Relaxed structures: W3Mo3Pt2

Biaxial strain was applied to W3Mo3Pt2 in the (001) plane. Positive strain is tensile. The atoms and the rest of the lattice relaxed, so that the only stress is the imposed one.

W3Mo3Pt2 (P-4m2), relaxed in optPBE-vdW (VASP):
{"group": "P-4m2", "cell": {"a": 3.996, "c": 7.951}, "sites": [["Mo", "1c", 0.5, 0.5, 0.5], ["Mo", "2g", 0, 0.5, 0.2503], ["Pt", "1a", 0, 0, 0], ["Pt", "1d", 0, 0, 0.5], ["W", "1b", 0.5, 0.5, 0], ["W", "2g", 0, 0.5, 0.7495]]}

W3Mo3Pt2 (P-4m2), -2.4% biaxial strain in the (001) plane, relaxed in r2SCAN (VASP):
{"group": "P-4m2", "cell": {"a": 3.874, "c": 8.165}, "sites": [["Mo", "1c", 0.5, 0.5, 0.5], ["Mo", "2g", 0, 0.5, 0.2504], ["Pt", "1a", 0, 0, 0], ["Pt", "1d", 0, 0, 0.5], ["W", "1b", 0.5, 0.5, 0], ["W", "2g", 0, 0.5, 0.7496]]}

W3Mo3Pt2 (P-4m2), -2.4% biaxial strain in the (001) plane, relaxed in PBEsol (VASP):
{"group": "P-4m2", "cell": {"a": 3.849, "c": 8.111}, "sites": [["Mo", "1c", 0.5, 0.5, 0.5], ["Mo", "2g", 0, 0.5, 0.2505], ["Pt", "1a", 0, 0, 0], ["Pt", "1d", 0, 0, 0.5], ["W", "1b", 0.5, 0.5, 0], ["W", "2g", 0, 0.5, 0.7493]]}

W3Mo3Pt2 (P-4m2), -2.4% biaxial strain in the (001) plane, relaxed in optPBE-vdW (VASP):
{"group": "P-4m2", "cell": {"a": 3.9, "c": 8.216}, "sites": [["Mo", "1c", 0.5, 0.5, 0.5], ["Mo", "2g", 0, 0.5, 0.2504], ["Pt", "1a", 0, 0, 0], ["Pt", "1d", 0, 0, 0.5], ["W", "1b", 0.5, 0.5, 0], ["W", "2g", 0, 0.5, 0.7495]]}

W3Mo3Pt2 (P-4m2), -1.2% biaxial strain in the (001) plane, relaxed in r2SCAN (VASP):
{"group": "P-4m2", "cell": {"a": 3.921, "c": 8.028}, "sites": [["Mo", "1c", 0.5, 0.5, 0.5], ["Mo", "2g", 0, 0.5, 0.2503], ["Pt", "1a", 0, 0, 0], ["Pt", "1d", 0, 0, 0.5], ["W", "1b", 0.5, 0.5, 0], ["W", "2g", 0, 0.5, 0.7496]]}

W3Mo3Pt2 (P-4m2), -1.2% biaxial strain in the (001) plane, relaxed in PBEsol (VASP):
{"group": "P-4m2", "cell": {"a": 3.896, "c": 7.979}, "sites": [["Mo", "1c", 0.5, 0.5, 0.5], ["Mo", "2g", 0, 0.5, 0.2505], ["Pt", "1a", 0, 0, 0], ["Pt", "1d", 0, 0, 0.5], ["W", "1b", 0.5, 0.5, 0], ["W", "2g", 0, 0.5, 0.7494]]}

W3Mo3Pt2 (P-4m2), -1.2% biaxial strain in the (001) plane, relaxed in optPBE-vdW (VASP):
{"group": "P-4m2", "cell": {"a": 3.948, "c": 8.082}, "sites": [["Mo", "1c", 0.5, 0.5, 0.5], ["Mo", "2g", 0, 0.5, 0.2504], ["Pt", "1a", 0, 0, 0], ["Pt", "1d", 0, 0, 0.5], ["W", "1b", 0.5, 0.5, 0], ["W", "2g", 0, 0.5, 0.7495]]}

W3Mo3Pt2 (P-4m2), +1.2% biaxial strain in the (001) plane, relaxed in r2SCAN (VASP):
{"group": "P-4m2", "cell": {"a": 4.017, "c": 7.771}, "sites": [["Mo", "1c", 0.5, 0.5, 0.5], ["Mo", "2g", 0, 0.5, 0.2503], ["Pt", "1a", 0, 0, 0], ["Pt", "1d", 0, 0, 0.5], ["W", "1b", 0.5, 0.5, 0], ["W", "2g", 0, 0.5, 0.7496]]}

W3Mo3Pt2 (P-4m2), +1.2% biaxial strain in the (001) plane, relaxed in PBEsol (VASP):
{"group": "P-4m2", "cell": {"a": 3.991, "c": 7.732}, "sites": [["Mo", "1c", 0.5, 0.5, 0.5], ["Mo", "2g", 0, 0.5, 0.2505], ["Pt", "1a", 0, 0, 0], ["Pt", "1d", 0, 0, 0.5], ["W", "1b", 0.5, 0.5, 0], ["W", "2g", 0, 0.5, 0.7494]]}

W3Mo3Pt2 (P-4m2), +1.2% biaxial strain in the (001) plane, relaxed in optPBE-vdW (VASP):
{"group": "P-4m2", "cell": {"a": 4.044, "c": 7.83}, "sites": [["Mo", "1c", 0.5, 0.5, 0.5], ["Mo", "2g", 0, 0.5, 0.2503], ["Pt", "1a", 0, 0, 0], ["Pt", "1d", 0, 0, 0.5], ["W", "1b", 0.5, 0.5, 0], ["W", "2g", 0, 0.5, 0.7495]]}

W3Mo3Pt2 (P-4m2), +2.4% biaxial strain in the (001) plane, relaxed in r2SCAN (VASP):
{"group": "P-4m2", "cell": {"a": 4.064, "c": 7.651}, "sites": [["Mo", "1c", 0.5, 0.5, 0.5], ["Mo", "2g", 0, 0.5, 0.2502], ["Pt", "1a", 0, 0, 0], ["Pt", "1d", 0, 0, 0.5], ["W", "1b", 0.5, 0.5, 0], ["W", "2g", 0, 0.5, 0.7497]]}

W3Mo3Pt2 (P-4m2), +2.4% biaxial strain in the (001) plane, relaxed in PBEsol (VASP):
{"group": "P-4m2", "cell": {"a": 4.038, "c": 7.617}, "sites": [["Mo", "1c", 0.5, 0.5, 0.5], ["Mo", "2g", 0, 0.5, 0.2504], ["Pt", "1a", 0, 0, 0], ["Pt", "1d", 0, 0, 0.5], ["W", "1b", 0.5, 0.5, 0], ["W", "2g", 0, 0.5, 0.7494]]}

W3Mo3Pt2 (P-4m2), +2.4% biaxial strain in the (001) plane, relaxed in optPBE-vdW (VASP):
{"group": "P-4m2", "cell": {"a": 4.092, "c": 7.712}, "sites": [["Mo", "1c", 0.5, 0.5, 0.5], ["Mo", "2g", 0, 0.5, 0.2502], ["Pt", "1a", 0, 0, 0], ["Pt", "1d", 0, 0, 0.5], ["W", "1b", 0.5, 0.5, 0], ["W", "2g", 0, 0.5, 0.7496]]}

W3Mo3Pt2 (P-4m2), +2.4% biaxial strain in the (001) plane, other dimensions held, relaxed in r2SCAN (VASP):
{"group": "P-4m2", "cell": {"a": 4.064, "c": 7.892}, "sites": [["Mo", "1c", 0.5, 0.5, 0.5], ["Mo", "2g", 0, 0.5, 0.2501], ["Pt", "1a", 0, 0, 0], ["Pt", "1d", 0, 0, 0.5], ["W", "1b", 0.5, 0.5, 0], ["W", "2g", 0, 0.5, 0.7498]]}

W3Mo3Pt2 (P-4m2), +2.4% biaxial strain in the (001) plane, other dimensions held, relaxed in PBEsol (VASP):
{"group": "P-4m2", "cell": {"a": 4.038, "c": 7.851}, "sites": [["Mo", "1c", 0.5, 0.5, 0.5], ["Mo", "2g", 0, 0.5, 0.2502], ["Pt", "1a", 0, 0, 0], ["Pt", "1d", 0, 0, 0.5], ["W", "1b", 0.5, 0.5, 0], ["W", "2g", 0, 0.5, 0.7496]]}

W3Mo3Pt2 (P-4m2), +2.4% biaxial strain in the (001) plane, other dimensions held, relaxed in optPBE-vdW (VASP):
{"group": "P-4m2", "cell": {"a": 4.092, "c": 7.951}, "sites": [["Mo", "1c", 0.5, 0.5, 0.5], ["Mo", "2g", 0, 0.5, 0.2501], ["Pt", "1a", 0, 0, 0], ["Pt", "1d", 0, 0, 0.5], ["W", "1b", 0.5, 0.5, 0], ["W", "2g", 0, 0.5, 0.7498]]}
